Relaxed structures: NpIrSn

The amount of Ga in NpIrSn was varied, by putting it in place of one Sn atom in cells of 27 and 18 atoms. In each cell the atoms and the lattice relaxed.

NpIrSn (P-62m), spin-polarized, relaxed in LDA:
{"group": "P-62m", "cell": {"a": 7.252, "c": 3.934}, "sites": [["Ir", "1b", 0, 0, 0.5], ["Ir", "2c", "1/3", "2/3", 0], ["Np", "3g", 0, 0.5869, 0.5], ["Sn", "3f", 0, 0.2553, 0]]}

Ga substituting for Sn in NpIrSn (P-62m), 11.1% Ga, spin-polarized, relaxed in PBEsol:
27
Lattice="3.6165 -6.2639 3.982 3.6415 6.2787 3.9825 -7.2583 -0.0143 3.9825" pbc="T T T"
Np 1.534 -2.657 2.032
Np -2.991 0.031 1.981
Ir -0.029 0.05 1.985
Np 1.468 2.606 1.981
Ga 2.712 -4.698 3.993
Ir 0.081 -4.204 3.993
Ir 3.6 -2.173 3.993
Sn -0.915 -1.615 3.974
Sn -5.443 -0.001 3.987
Sn 1.856 -0.015 3.974
Sn -0.922 1.597 4.004
Ir -3.634 2.083 3.989
Ir 0.014 4.189 3.989
Sn 2.722 4.713 3.987
Np 1.532 -2.654 5.936
Np -2.181 -3.674 6.007
Np -3.016 -0.017 5.952
Ir 0.009 -0.015 5.967
Np 4.273 0.052 6.007
Np 1.523 2.604 5.952
Np -2.132 3.692 5.971
Sn -0.926 1.603 7.934
Ir -3.638 2.084 7.942
Ir 0.014 4.193 7.942
Sn -0.934 -1.586 7.971
Sn 1.84 0.016 7.971
Ir -0.038 0.066 9.971

Ga substituting for Sn in NpIrSn (P-62m), 16.7% Ga, spin-polarized, relaxed in PBEsol:
{"group": "Amm2", "cell": {"a": 7.967, "b": 12.566, "c": 7.197}, "sites": [["Ga", "2a", 0, 0, 0.7502], ["Ir", "4c", 0.2479, 0, 0.9915], ["Ir", "4d", 0, 0.1622, 0.5074], ["Ir", "4e", 0.5, 0.1683, 0.5007], ["Np", "4c", 0.2425, 0, 0.422], ["Np", "8f", 0.2483, 0.205, 0.7899], ["Sn", "2b", 0.5, 0, 0.7429], ["Sn", "4d", 0, 0.1266, 0.1238], ["Sn", "4e", 0.5, 0.1255, 0.1284]]}

Ga substituting for Sn in NpIrSn (P-62m), 16.7% Ga, spin-polarized, relaxed in LDA:
{"group": "Amm2", "cell": {"a": 7.87, "b": 12.502, "c": 7.154}, "sites": [["Ga", "2a", 0, 0, 0.7495], ["Ir", "4c", 0.2477, 0, 0.9913], ["Ir", "4d", 0, 0.1618, 0.5082], ["Ir", "4e", 0.5, 0.1684, 0.5006], ["Np", "4c", 0.2425, 0, 0.4206], ["Np", "8f", 0.2483, 0.2043, 0.7902], ["Sn", "2b", 0.5, 0, 0.7419], ["Sn", "4d", 0, 0.1271, 0.1244], ["Sn", "4e", 0.5, 0.1258, 0.1287]]}
